Relaxed structures: IrNiCu2Al4

In IrNiCu2Al4, one Ir atom in 4 was replaced by Co, Ag or Pt. All runs used one cell of 32 atoms, in which the atoms and the lattice relaxed.

IrNiCu2Al4 (Cmm2), relaxed in HSE06:
{"group": "Cmm2", "cell": {"a": 5.155, "b": 7.867, "c": 5.14}, "sites": [["Al", "2a", 0, 0, 0.8135], ["Al", "2b", 0, 0.5, 0.1907], ["Al", "4c", 0.25, 0.25, 0.4958], ["Cu", "4c", 0.25, 0.25, 0.0047], ["Ir", "2b", 0, 0.5, 0.6952], ["Ni", "2a", 0, 0, 0.2997]]}

Co substituting for Ir in IrNiCu2Al4 (Cmm2), 1 in 4, relaxed in r2SCAN:
{"group": "Fmm2", "cell": {"a": 10.249, "b": 15.597, "c": 10.233}, "sites": [["Al", "4a", 0, 0, 0.1596], ["Al", "4a", 0, 0, 0.65], ["Al", "8b", 0.25, 0.25, 0.1551], ["Al", "8c", 0, 0.25, 0.8421], ["Al", "8d", 0.2473, 0, 0.3459], ["Al", "16e", 0.1237, 0.1213, 0.4996], ["Al", "16e", 0.1253, 0.1246, 0.0033], ["Co", "4a", 0, 0, 0.4003], ["Cu", "16e", 0.1243, 0.1238, 0.2495], ["Cu", "16e", 0.1252, 0.1243, 0.7464], ["Ir", "4a", 0, 0, 0.9023], ["Ir", "8b", 0.25, 0.25, 0.404], ["Ni", "8c", 0, 0.2499, 0.5976], ["Ni", "8d", 0.248, 0, 0.1017]]}

Co substituting for Ir in IrNiCu2Al4 (Cmm2), 1 in 4, relaxed in PBEsol:
{"group": "Fmm2", "cell": {"a": 10.249, "b": 15.559, "c": 10.228}, "sites": [["Al", "4a", 0, 0, 0.1601], ["Al", "4a", 0, 0, 0.6504], ["Al", "8b", 0.25, 0.25, 0.1549], ["Al", "8c", 0, 0.2499, 0.8418], ["Al", "8d", 0.2474, 0, 0.3453], ["Al", "16e", 0.1237, 0.1213, 0.4996], ["Al", "16e", 0.1253, 0.1246, 0.0034], ["Co", "4a", 0, 0, 0.4005], ["Cu", "16e", 0.1244, 0.124, 0.2496], ["Cu", "16e", 0.1252, 0.1243, 0.7466], ["Ir", "4a", 0, 0, 0.902], ["Ir", "8b", 0.25, 0.25, 0.4035], ["Ni", "8c", 0, 0.2499, 0.5978], ["Ni", "8d", 0.248, 0, 0.1017]]}

Co substituting for Ir in IrNiCu2Al4 (Cmm2), 1 in 4, relaxed in HSE06:
{"group": "Fmm2", "cell": {"a": 10.256, "b": 15.706, "c": 10.222}, "sites": [["Al", "4a", 0, 0, 0.1605], ["Al", "4a", 0, 0, 0.6503], ["Al", "8b", 0.25, 0.25, 0.1556], ["Al", "8c", 0, 0.2496, 0.3408], ["Al", "8d", 0.2474, 0, 0.3462], ["Al", "16e", 0.1238, 0.1206, 0.4992], ["Al", "16e", 0.1255, 0.1244, 0.0029], ["Co", "4a", 0, 0, 0.3996], ["Cu", "16e", 0.1246, 0.1238, 0.25], ["Cu", "16e", 0.1251, 0.1242, 0.7469], ["Ir", "4a", 0, 0, 0.903], ["Ir", "8b", 0.25, 0.25, 0.4051], ["Ni", "8c", 0, 0.2499, 0.0955], ["Ni", "8d", 0.2463, 0, 0.1021]]}

Ag substituting for Ir in IrNiCu2Al4 (Cmm2), 1 in 4, relaxed in r2SCAN:
{"group": "Fmm2", "cell": {"a": 10.446, "b": 15.451, "c": 10.397}, "sites": [["Ag", "4a", 0, 0, 0.3874], ["Al", "4a", 0, 0, 0.1424], ["Al", "4a", 0, 0, 0.6557], ["Al", "8b", 0.25, 0.25, 0.1531], ["Al", "8c", 0, 0.2477, 0.3469], ["Al", "8d", 0.2404, 0, 0.8463], ["Al", "16e", 0.1249, 0.1261, 0.0019], ["Al", "16e", 0.1265, 0.1262, 0.5054], ["Cu", "16e", 0.1233, 0.1264, 0.7468], ["Cu", "16e", 0.1274, 0.1236, 0.2465], ["Ir", "4a", 0, 0, 0.8997], ["Ir", "8b", 0.25, 0.25, 0.3995], ["Ni", "8c", 0, 0.2483, 0.1065], ["Ni", "8d", 0.2495, 0, 0.6042]]}

Ag substituting for Ir in IrNiCu2Al4 (Cmm2), 1 in 4, relaxed in PBEsol:
{"group": "Fmm2", "cell": {"a": 10.443, "b": 15.409, "c": 10.388}, "sites": [["Ag", "4a", 0, 0, 0.3877], ["Al", "4a", 0, 0, 0.1431], ["Al", "4a", 0, 0, 0.656], ["Al", "8b", 0.25, 0.25, 0.1531], ["Al", "8c", 0, 0.2479, 0.3464], ["Al", "8d", 0.2407, 0, 0.8456], ["Al", "16e", 0.1249, 0.1261, 0.002], ["Al", "16e", 0.1264, 0.1261, 0.5053], ["Cu", "16e", 0.1234, 0.1264, 0.747], ["Cu", "16e", 0.1273, 0.1237, 0.2467], ["Ir", "4a", 0, 0, 0.8996], ["Ir", "8b", 0.25, 0.25, 0.399], ["Ni", "8c", 0, 0.2485, 0.1065], ["Ni", "8d", 0.2496, 0, 0.6042]]}

Ag substituting for Ir in IrNiCu2Al4 (Cmm2), 1 in 4, relaxed in HSE06:
{"group": "Fmm2", "cell": {"a": 10.461, "b": 15.549, "c": 10.413}, "sites": [["Ag", "4a", 0, 0, 0.3873], ["Al", "4a", 0, 0, 0.1416], ["Al", "4a", 0, 0, 0.6566], ["Al", "8b", 0.25, 0.25, 0.1535], ["Al", "8c", 0, 0.2473, 0.3464], ["Al", "8d", 0.2392, 0, 0.8455], ["Al", "16e", 0.125, 0.1262, 0.0012], ["Al", "16e", 0.1264, 0.1266, 0.5054], ["Cu", "16e", 0.1232, 0.1267, 0.7473], ["Cu", "16e", 0.1277, 0.1234, 0.2468], ["Ir", "4a", 0, 0, 0.9001], ["Ir", "8b", 0.25, 0.25, 0.3999], ["Ni", "8c", 0, 0.2478, 0.1068], ["Ni", "8d", 0.2487, 0, 0.6035]]}

Pt substituting for Ir in IrNiCu2Al4 (Cmm2), 1 in 4, relaxed in r2SCAN:
{"group": "Fmm2", "cell": {"a": 10.378, "b": 15.512, "c": 10.335}, "sites": [["Al", "4a", 0, 0, 0.1498], ["Al", "4a", 0, 0, 0.6542], ["Al", "8b", 0.25, 0.25, 0.1536], ["Al", "8c", 0, 0.2495, 0.345], ["Al", "8d", 0.2461, 0, 0.8462], ["Al", "16e", 0.125, 0.1252, 0.0023], ["Al", "16e", 0.1259, 0.1244, 0.5032], ["Cu", "16e", 0.1243, 0.1252, 0.7463], ["Cu", "16e", 0.126, 0.1247, 0.2469], ["Ir", "4a", 0, 0, 0.9006], ["Ir", "8b", 0.25, 0.25, 0.401], ["Ni", "8c", 0, 0.2498, 0.1023], ["Ni", "8d", 0.2473, 0, 0.1047], ["Pt", "4a", 0, 0, 0.3951]]}

Pt substituting for Ir in IrNiCu2Al4 (Cmm2), 1 in 4, relaxed in PBEsol:
{"group": "Fmm2", "cell": {"a": 10.375, "b": 15.473, "c": 10.329}, "sites": [["Al", "4a", 0, 0, 0.15], ["Al", "4a", 0, 0, 0.6544], ["Al", "8b", 0.25, 0.25, 0.1537], ["Al", "8c", 0, 0.2495, 0.3446], ["Al", "8d", 0.2462, 0, 0.8456], ["Al", "16e", 0.125, 0.1253, 0.0024], ["Al", "16e", 0.1259, 0.1245, 0.5033], ["Cu", "16e", 0.1243, 0.1252, 0.7465], ["Cu", "16e", 0.126, 0.1247, 0.2471], ["Ir", "4a", 0, 0, 0.9003], ["Ir", "8b", 0.25, 0.25, 0.4006], ["Ni", "8c", 0, 0.2498, 0.1024], ["Ni", "8d", 0.2473, 0, 0.1047], ["Pt", "4a", 0, 0, 0.395]]}

Pt substituting for Ir in IrNiCu2Al4 (Cmm2), 1 in 4, relaxed in HSE06:
{"group": "Fmm2", "cell": {"a": 10.39, "b": 15.613, "c": 10.333}, "sites": [["Al", "4a", 0, 0, 0.1495], ["Al", "4a", 0, 0, 0.6545], ["Al", "8b", 0.25, 0.25, 0.154], ["Al", "8c", 0, 0.2494, 0.3445], ["Al", "8d", 0.2456, 0, 0.8456], ["Al", "16e", 0.1251, 0.1252, 0.0018], ["Al", "16e", 0.1259, 0.1245, 0.503], ["Cu", "16e", 0.1242, 0.1253, 0.7468], ["Cu", "16e", 0.1261, 0.1246, 0.2475], ["Ir", "4a", 0, 0, 0.9008], ["Ir", "8b", 0.25, 0.25, 0.4015], ["Ni", "8c", 0, 0.2496, 0.1019], ["Ni", "8d", 0.2475, 0, 0.1044], ["Pt", "4a", 0, 0, 0.395]]}
